Relaxed structures: BaHfP2O8

In BaHfP2O8, a fraction x of the P atoms was replaced by As. Every composition used one cell of 12 atoms with 2 of these sites, and the atoms and the lattice relaxed.

BaHfP2O8 (C2/m), relaxed in HSE06 (VASP):
{"group": "C2/m", "cell": {"a": 8.642, "b": 5.287, "c": 7.876, "beta": 92.74}, "sites": [["Ba", "2a", 0, 0, 0], ["Hf", "2c", 0, 0, 0.5], ["O", "4i", 0.1872, 0.5, 0.0977], ["O", "4i", 0.2207, 0, 0.5917], ["O", "8j", 0.0432, 0.2635, 0.3141], ["P", "4i", 0.1418, 0.5, 0.2797]]}

BaHfP2O8 (C2/m), relaxed in PBEsol (VASP):
{"group": "C2/m", "cell": {"a": 8.563, "b": 5.3, "c": 7.806, "beta": 93.1}, "sites": [["Ba", "2a", 0, 0, 0], ["Hf", "2c", 0, 0, 0.5], ["O", "4i", 0.1881, 0.5, 0.0945], ["O", "4i", 0.2253, 0, 0.5852], ["O", "8j", 0.0368, 0.2621, 0.3102], ["P", "4i", 0.1384, 0.5, 0.2782]]}

BaHfP2O8 (C2/m), relaxed in r2SCAN (VASP):
{"group": "C2/m", "cell": {"a": 8.542, "b": 5.299, "c": 7.863, "beta": 93.41}, "sites": [["Ba", "2a", 0, 0, 0], ["Hf", "2c", 0, 0, 0.5], ["O", "4i", 0.1863, 0.5, 0.0999], ["O", "4i", 0.2267, 0, 0.5842], ["O", "8j", 0.0361, 0.2636, 0.3121], ["P", "4i", 0.137, 0.5, 0.2809]]}

BaHfAsPO8 (Cm), relaxed in PBEsol (VASP):
{"group": "Cm", "cell": {"a": 8.56, "b": 5.442, "c": 7.856, "beta": 93.04}, "sites": [["As", "2a", 0.3637, 0, 0.7198], ["Ba", "2a", 0.494, 0.5, 0.0066], ["Hf", "2a", 0.4993, 0.5, 0.4963], ["O", "2a", 0.1813, 0.5, 0.0964], ["O", "2a", 0.2319, 0, 0.5511], ["O", "2a", 0.2735, 0.5, 0.4124], ["O", "2a", 0.2988, 0, 0.9177], ["O", "4b", 0.0332, 0.2672, 0.3137], ["O", "4b", 0.4786, 0.2555, 0.6962], ["P", "2a", 0.1339, 0.5, 0.2799]]}

BaHfAsPO8 (Cm), relaxed in r2SCAN (VASP):
{"group": "Cm", "cell": {"a": 8.547, "b": 5.438, "c": 7.912, "beta": 93.42}, "sites": [["As", "2a", 0.3653, 0, 0.7175], ["Ba", "2a", 0.4945, 0.5, 0.0064], ["Hf", "2a", 0.4992, 0.5, 0.496], ["O", "2a", 0.1794, 0.5, 0.1016], ["O", "2a", 0.2323, 0, 0.5523], ["O", "2a", 0.2719, 0.5, 0.4134], ["O", "2a", 0.302, 0, 0.9129], ["O", "4b", 0.0325, 0.2685, 0.3151], ["O", "4b", 0.479, 0.2536, 0.6937], ["P", "2a", 0.1325, 0.5, 0.2824]]}
